Relaxed structures: WPd2Au

Superlattices of WPd2Au and WPd2Cd were built with (0001) interfaces. Each has n planes of Au and then n of Cd, and n was varied. Each stands free: its atoms and lattice relaxed, so the two kinds of layer share one in-plane lattice. The two pure crystals are given unstrained, in the same structure.

W2Pd4CdAu (R-3m), 1 + 1 superlattice, relaxed in PBEsol:
{"group": "R-3m", "cell": {"a": 2.808, "c": 54.65}, "sites": [["Au", "3a", 0, 0, 0], ["Cd", "3b", 0, 0, 0.5], ["Pd", "6c", 0, 0, 0.1234], ["Pd", "6c", 0, 0, 0.3766], ["W", "6c", 0, 0, 0.2504]]}

W2Pd4CdAu (R-3m), 2 + 2 superlattice, relaxed in r2SCAN:
{"group": "R-3m", "cell": {"a": 2.825, "c": 110.268}, "sites": [["Au", "6c", 0, 0, 0.3749], ["Cd", "6c", 0, 0, 0.1249], ["Pd", "6c", 0, 0, 0.0634], ["Pd", "6c", 0, 0, 0.1867], ["Pd", "6c", 0, 0, 0.3135], ["Pd", "6c", 0, 0, 0.4366], ["W", "3a", 0, 0, 0], ["W", "3b", 0, 0, 0.5], ["W", "6c", 0, 0, 0.2502]]}

W2Pd4CdAu (R-3m), 2 + 2 superlattice, relaxed in PBEsol:
{"group": "R-3m", "cell": {"a": 2.807, "c": 109.304}, "sites": [["Au", "6c", 0, 0, 0.1251], ["Cd", "6c", 0, 0, 0.3751], ["Pd", "6c", 0, 0, 0.0634], ["Pd", "6c", 0, 0, 0.1866], ["Pd", "6c", 0, 0, 0.3132], ["Pd", "6c", 0, 0, 0.4368], ["W", "3a", 0, 0, 0], ["W", "3b", 0, 0, 0.5], ["W", "6c", 0, 0, 0.2497]]}

WPd2Cd (R-3m), relaxed in PBEsol:
{"group": "R-3m", "cell": {"a": 2.828, "c": 27.258}, "sites": [["Cd", "3b", 0, 0, 0.5], ["Pd", "6c", 0, 0, 0.2531], ["W", "3a", 0, 0, 0]]}
